Relaxed structures: Hf3TiO8

In Hf3TiO8, one Ti atom in 4 was replaced by Si or Ta. All runs used one cell of 48 atoms, in which the atoms and the lattice relaxed.

Si substituting for Ti in Hf3TiO8 (P-43m), 1 in 4, relaxed in PBE (Quantum ESPRESSO):
{"group": "I-43m", "cell": {"a": 10.127}, "sites": [["Hf", "24g", 0.0029, 0.2504, 0.2504], ["O", "8c", 0.0961, 0.0961, 0.9039], ["O", "8c", 0.1537, 0.1537, 0.1537], ["O", "24g", 0.103, 0.392, 0.608], ["O", "24g", 0.1441, 0.1441, 0.6505], ["Si", "2a", 0, 0, 0], ["Ti", "6b", 0, 0, 0.5]]}

Ta substituting for Ti in Hf3TiO8 (P-43m), 1 in 4, spin-polarized, relaxed in PBE (Quantum ESPRESSO):
{"group": "I-43m", "cell": {"a": 10.165}, "sites": [["Hf", "24g", 0.0021, 0.2527, 0.2527], ["O", "8c", 0.1077, 0.1077, 0.8923], ["O", "8c", 0.1432, 0.1432, 0.1432], ["O", "24g", 0.1079, 0.3918, 0.6082], ["O", "24g", 0.1449, 0.1449, 0.647], ["Ta", "2a", 0, 0, 0], ["Ti", "6b", 0, 0, 0.5]]}
